Relaxed structures: Ag2CuAl2

Films of Ag2CuAl2 with (001) faces were cut to different thicknesses. Each has the bulk's composition, and bare surfaces. Indices refer to the conventional cell of the ordered crystal (C2/m). On the tetragonal axes of the simpler crystal in which Al and Ag aren't told apart, (001) is of the type {110}. The in-plane lattice was held at the bulk's, and all atoms relaxed.

The (001) surface of Ag2CuAl2 (C2/m), 4.6 Å film, relaxed in PBE (GPAW):
5
Lattice="4.8192 -0.0381 0 -1.518 3.5493 0 0 0 16.5336" pbc="T T F"
Ag 0.375 2.26 6.63
Al 2.813 3.303 7.252
Cu 2.036 0.871 8.267
Al -0.26 1.988 9.281
Ag 2.178 3.031 9.903

The (001) surface of Ag2CuAl2 (C2/m), 9.3 Å film, relaxed in PBE (GPAW):
10
Lattice="4.8192 -0.0381 0 -1.518 3.5493 0 0 0 21.1795" pbc="T T F"
Ag 0.512 2.318 6.702
Al 2.941 3.357 7.301
Cu 2.293 0.981 8.167
Al -0.266 1.986 9.241
Ag 2.115 3.004 10.034
Ag 1.209 0.517 11.146
Al 3.59 1.535 11.939
Cu 1.031 2.54 13.012
Al 0.383 0.164 13.878
Ag 2.812 1.202 14.477

The (001) surface of Ag2CuAl2 (C2/m), 13.9 Å film, relaxed in PBE (GPAW):
15
Lattice="4.8192 -0.0381 0 -1.518 3.5493 0 0 0 25.8254" pbc="T T F"
Ag 0.438 2.287 6.705
Al 2.865 3.325 7.331
Cu 2.18 0.932 8.232
Al -0.309 1.967 9.247
Ag 2.106 3 10.052
Ag 1.204 0.515 11.16
Al 3.609 1.543 12.007
Cu 1.288 2.65 12.913
Al 0.486 0.208 13.819
Ag 2.89 1.236 14.666
Ag 0.47 2.3 15.774
Al 2.886 3.333 16.578
Cu 1.914 0.819 17.594
Al -0.289 1.976 18.494
Ag 2.138 3.014 19.12
